Relaxed structures: CsPbF3

In CsPbF3, a fraction x of the Pb atoms was replaced by Cd. Every composition used one cell of 15 atoms with 3 of these sites, and the atoms and the lattice relaxed.

CsPbF3 (started in Pm-3m), relaxed in PW91 (SIESTA):
{"group": "R-3m", "cell": {"a": 6.922, "c": 8.48}, "sites": [["Cs", "3a", 0, 0, 0], ["F", "9e", 0, 0.5, 0], ["Pb", "3b", 0, 0, 0.5]]}

Cs3CdPb2F9 (P-3m1), relaxed in PBEsol (VASP):
{"group": "P-3m1", "cell": {"a": 6.632, "c": 8.137}, "sites": [["Cd", "1a", 0, 0, 0], ["Cs", "1b", 0, 0, 0.5], ["Cs", "2d", "1/3", "2/3", 0.1605], ["F", "3f", 0, 0.5, 0.5], ["F", "6i", 0.1589, 0.3178, 0.8419], ["Pb", "2d", "1/3", "2/3", 0.676]]}

Cs3CdPb2F9 (P-3m1), relaxed in PW91 (SIESTA):
{"group": "P-3m1", "cell": {"a": 6.74, "c": 8.287}, "sites": [["Cd", "1a", 0, 0, 0], ["Cs", "1b", 0, 0, 0.5], ["Cs", "2d", "1/3", "2/3", 0.1594], ["F", "3f", 0, 0.5, 0.5], ["F", "6i", 0.1589, 0.3179, 0.8432], ["Pb", "2d", "1/3", "2/3", 0.6763]]}

Cs3Cd2PbF9 (P-3m1), relaxed in PBEsol (VASP):
{"group": "P-3m1", "cell": {"a": 6.467, "c": 7.953}, "sites": [["Cd", "2d", "1/3", "2/3", 0.1568], ["Cs", "1a", 0, 0, 0], ["Cs", "2d", "1/3", "2/3", 0.6731], ["F", "3e", 0, 0.5, 0], ["F", "6i", 0.1729, 0.3458, 0.3218], ["Pb", "1b", 0, 0, 0.5]]}

Cs3Cd2PbF9 (P-3m1), relaxed in PW91 (SIESTA):
{"group": "P-3m1", "cell": {"a": 6.571, "c": 8.089}, "sites": [["Cd", "2d", "1/3", "2/3", 0.1572], ["Cs", "1a", 0, 0, 0], ["Cs", "2d", "1/3", "2/3", 0.6744], ["F", "3e", 0, 0.5, 0], ["F", "6i", 0.1729, 0.3459, 0.3207], ["Pb", "1b", 0, 0, 0.5]]}
